Relaxed structures: ScN

The amount of Hf in ScN was varied, by putting it in place of one Sc atom in cells of 54, 32 and 16 atoms. In each cell the atoms and the lattice relaxed.

ScN (Fm-3m), relaxed in optB88-vdW (CP2K):
{"group": "Fm-3m", "cell": {"a": 4.502}, "sites": [["N", "4b", 0, 0, 0.5], ["Sc", "4a", 0, 0, 0]]}

Hf substituting for Sc in ScN (Fm-3m), 3.7% Hf, relaxed in r2SCAN (VASP):
{"group": "Fm-3m", "cell": {"a": 13.525}, "sites": [["Hf", "4a", 0, 0, 0], ["N", "4b", 0, 0, 0.5], ["N", "24e", 0, 0, 0.1637], ["N", "32f", 0.1666, 0.1666, 0.1666], ["N", "48i", 0, 0.1666, 0.3334], ["Sc", "24e", 0, 0, 0.3337], ["Sc", "32f", 0.1668, 0.1668, 0.3332], ["Sc", "48h", 0, 0.1674, 0.1674]]}

Hf substituting for Sc in ScN (Fm-3m), 3.7% Hf, relaxed in PBEsol (VASP):
{"group": "Fm-3m", "cell": {"a": 13.416}, "sites": [["Hf", "4a", 0, 0, 0], ["N", "4b", 0, 0, 0.5], ["N", "24e", 0, 0, 0.1642], ["N", "32f", 0.1666, 0.1666, 0.1666], ["N", "48i", 0, 0.1666, 0.3334], ["Sc", "24e", 0, 0, 0.3336], ["Sc", "32f", 0.1668, 0.1668, 0.3332], ["Sc", "48h", 0, 0.1674, 0.1674]]}

Hf substituting for Sc in ScN (Fm-3m), 6.25% Hf, relaxed in r2SCAN (VASP):
{"group": "Im-3m", "cell": {"a": 9.016}, "sites": [["Hf", "2a", 0, 0, 0], ["N", "8c", 0.25, 0.25, 0.25], ["N", "12d", 0, 0.25, 0.5], ["N", "12e", 0, 0, 0.2459], ["Sc", "6b", 0, 0, 0.5], ["Sc", "24h", 0, 0.251, 0.251]]}

Hf substituting for Sc in ScN (Fm-3m), 6.25% Hf, relaxed in PBEsol (VASP):
{"group": "Im-3m", "cell": {"a": 8.943}, "sites": [["Hf", "2a", 0, 0, 0], ["N", "8c", 0.25, 0.25, 0.25], ["N", "12d", 0, 0.25, 0.5], ["N", "12e", 0, 0, 0.2466], ["Sc", "6b", 0, 0, 0.5], ["Sc", "24h", 0, 0.251, 0.251]]}

Hf substituting for Sc in ScN (Fm-3m), 12.5% Hf, relaxed in r2SCAN (VASP):
{"group": "Fm-3m", "cell": {"a": 9.012}, "sites": [["Hf", "4a", 0, 0, 0], ["N", "8c", 0.25, 0.25, 0.25], ["N", "24e", 0, 0, 0.2467], ["Sc", "4b", 0, 0, 0.5], ["Sc", "24d", 0, 0.25, 0.25]]}

Hf substituting for Sc in ScN (Fm-3m), 12.5% Hf, relaxed in PBEsol (VASP):
{"group": "Fm-3m", "cell": {"a": 8.942}, "sites": [["Hf", "4a", 0, 0, 0], ["N", "8c", 0.25, 0.25, 0.25], ["N", "24e", 0, 0, 0.2473], ["Sc", "4b", 0, 0, 0.5], ["Sc", "24d", 0, 0.25, 0.25]]}

Hf substituting for Sc in ScN (Fm-3m), 12.5% Hf, relaxed in LDA (GPAW):
{"group": "Fm-3m", "cell": {"a": 8.849}, "sites": [["Hf", "4a", 0, 0, 0], ["N", "8c", 0.25, 0.25, 0.25], ["N", "24e", 0, 0, 0.2481], ["Sc", "4b", 0, 0, 0.5], ["Sc", "24d", 0, 0.25, 0.25]]}

Hf substituting for Sc in ScN (Fm-3m), 12.5% Hf, relaxed in optB88-vdW (CP2K):
{"group": "Fm-3m", "cell": {"a": 9.002}, "sites": [["Hf", "4a", 0, 0, 0], ["N", "8c", 0.25, 0.25, 0.25], ["N", "24e", 0, 0, 0.2471], ["Sc", "4b", 0, 0, 0.5], ["Sc", "24d", 0, 0.25, 0.25]]}
